Relaxed structures: In2Ga2As3Sb

In In2Ga2As3Sb, every As atom was replaced by N or P. Each began in the structure of In2Ga2As3Sb, and the atoms and the lattice relaxed within its symmetry.

In2Ga2P3Sb (Amm2), relaxed in PBE (VASP):
{"group": "Amm2", "cell": {"a": 4.179, "b": 8.309, "c": 11.905}, "sites": [["Ga", "2b", 0.5, 0, 0.5136], ["Ga", "2b", 0.5, 0, 0.9985], ["In", "4d", 0, 0.2367, 0.7433], ["P", "2a", 0, 0, 0.8851], ["P", "4e", 0.5, 0.2499, 0.6159], ["Sb", "2a", 0, 0, 0.3842]]}

In2Ga2P3Sb (Amm2), held on the lattice of In2Ga2As3Sb, relaxed in PBE (VASP):
{"group": "Amm2", "cell": {"a": 4.31, "b": 8.577, "c": 12.231}, "sites": [["Ga", "2b", 0.5, 0, 0.5132], ["Ga", "2b", 0.5, 0, 0.9983], ["In", "4d", 0, 0.2373, 0.7437], ["P", "2a", 0, 0, 0.8837], ["P", "4e", 0.5, 0.2478, 0.6167], ["Sb", "2a", 0, 0, 0.3842]]}
